Relaxed structures: LiNiSO4F

In LiNiSO4F, one Li atom in 4 was replaced by Mn or Pb. All runs used one cell of 32 atoms, in which the atoms and the lattice relaxed.

Mn substituting for Li in LiNiSO4F (P-1), 1 in 4, spin-polarized, relaxed in r2SCAN:
32
Lattice="-4.2763 -5.3195 -0.0393 3.0352 -2.4539 6.2985 -3.0444 3.0642 6.3277" pbc="T T T"
F 0.249 -1.092 1.681
O -2.033 -2.791 2.348
Ni -1.013 -1.136 3.183
O -4.769 -2.496 3.625
O 0.341 -2.671 3.92
O -4.287 -4.833 3.997
Li -3.242 0.31 4.315
Li -2.393 -5.236 4.463
S -4.784 -3.588 4.648
F -2.335 -1.223 4.611
S 0.404 -3.811 4.855
O -1.898 1.549 5.172
O -0.96 -4.049 5.458
O -3.901 -3.288 5.78
O 1.335 -3.589 5.973
Ni -2.206 -2.258 6.229
Ni -3.009 2.968 6.339
O -0.449 -1.294 6.658
O -5.681 -1.107 6.88
O -2.428 -6.204 7.215
O -3.304 -0.776 7.365
Mn -0.852 -4.871 7.716
S 0.46 -1.092 7.788
F -2.085 -3.302 7.903
S -4.643 -0.973 7.94
Li -1.929 0.413 8.333
O 0.016 0.108 8.546
O 0.483 -2.265 8.696
O -4.657 -2.108 8.876
Ni -3.241 -3.558 9.484
O -2.186 -1.952 10.438
F -4.47 -3.716 10.989

Mn substituting for Li in LiNiSO4F (P-1), 1 in 4, spin-polarized, relaxed in PBEsol:
32
Lattice="-4.2886 -5.3028 -0.016 3.0144 -2.4501 6.3056 -3.0434 3.0189 6.3285" pbc="T T T"
F 0.221 -1.071 1.68
O -2.054 -2.759 2.344
Ni -1.026 -1.145 3.186
O -4.79 -2.509 3.633
O 0.314 -2.664 3.904
O -4.307 -4.858 4.03
Li -3.246 0.276 4.352
Li -2.408 -5.219 4.489
F -2.321 -1.258 4.63
S -4.799 -3.597 4.677
S 0.379 -3.799 4.86
O -1.902 1.525 5.198
O -0.988 -4.029 5.48
O -3.898 -3.289 5.803
O 1.331 -3.57 5.969
Ni -2.202 -2.293 6.246
Ni -3.014 2.934 6.333
O -0.479 -1.316 6.683
O -5.708 -1.145 6.888
O -2.451 -6.208 7.235
O -3.312 -0.809 7.361
Mn -0.899 -4.9 7.762
S 0.445 -1.105 7.809
F -2.101 -3.32 7.931
S -4.655 -1.007 7.946
Li -1.943 0.391 8.324
O 0.008 0.118 8.553
O 0.474 -2.27 8.74
O -4.668 -2.137 8.9
Ni -3.262 -3.572 9.505
O -2.216 -2.006 10.452
F -4.487 -3.747 11.007

Pb substituting for Li in LiNiSO4F (P-1), 1 in 4, spin-polarized, relaxed in r2SCAN:
32
Lattice="-4.1583 -5.2321 -0.0171 3.2576 -2.6866 6.5446 -3.0352 3.054 6.3584" pbc="T T T"
F 0.139 -1.252 1.621
O -1.718 -3.15 2.732
Ni -0.905 -1.222 3.286
O -4.656 -2.264 3.774
O -4.211 -4.658 3.9
O 0.73 -2.55 4.047
Li -3.237 0.28 4.365
Li -2.236 -5.352 4.554
S -4.672 -3.469 4.669
F -2.164 -1.187 4.782
S 0.624 -3.763 4.88
O -1.904 1.577 5.18
O -0.79 -3.927 5.361
O -3.756 -3.309 5.807
O 1.496 -3.684 6.086
Ni -2.083 -2.325 6.358
Ni -3.008 2.972 6.407
O -0.299 -1.489 6.921
O -5.411 -1.287 7.094
O -2.158 -6.434 7.564
O -3.071 -1.019 7.639
Pb -0.275 -4.77 7.89
F -2.144 -3.456 7.99
S 0.604 -1.337 8.073
S -4.423 -1.243 8.198
Li -1.741 0.409 8.426
O 0.181 -0.146 8.85
O -4.509 -2.48 9.011
O 0.55 -2.537 8.967
Ni -2.992 -3.689 9.753
O -1.981 -1.907 10.474
F -4.019 -3.679 11.431

Pb substituting for Li in LiNiSO4F (P-1), 1 in 4, spin-polarized, relaxed in PBEsol:
32
Lattice="-4.1663 -5.2048 -0.0058 3.2162 -2.6487 6.554 -3.0399 3.0233 6.3941" pbc="T T T"
F 0.116 -1.217 1.639
O -1.75 -3.097 2.738
Ni -0.928 -1.201 3.294
O -4.675 -2.252 3.793
O -4.223 -4.659 3.953
O 0.676 -2.492 4.055
Li -3.244 0.264 4.394
Li -2.267 -5.309 4.555
S -4.691 -3.449 4.71
F -2.151 -1.195 4.807
S 0.582 -3.722 4.884
O -1.92 1.563 5.219
O -0.835 -3.906 5.367
O -3.77 -3.278 5.851
O 1.461 -3.647 6.096
Ni -2.116 -2.307 6.401
Ni -3.017 2.944 6.437
O -0.332 -1.514 6.963
O -5.442 -1.28 7.124
O -2.183 -6.398 7.585
O -3.092 -0.996 7.675
Pb -0.327 -4.71 7.878
F -2.207 -3.426 8.038
S 0.589 -1.342 8.106
S -4.448 -1.23 8.236
Li -1.765 0.408 8.477
O 0.156 -0.152 8.893
O 0.564 -2.552 9.014
O -4.538 -2.472 9.057
Ni -3.032 -3.664 9.797
O -2.013 -1.89 10.494
F -4.06 -3.668 11.469
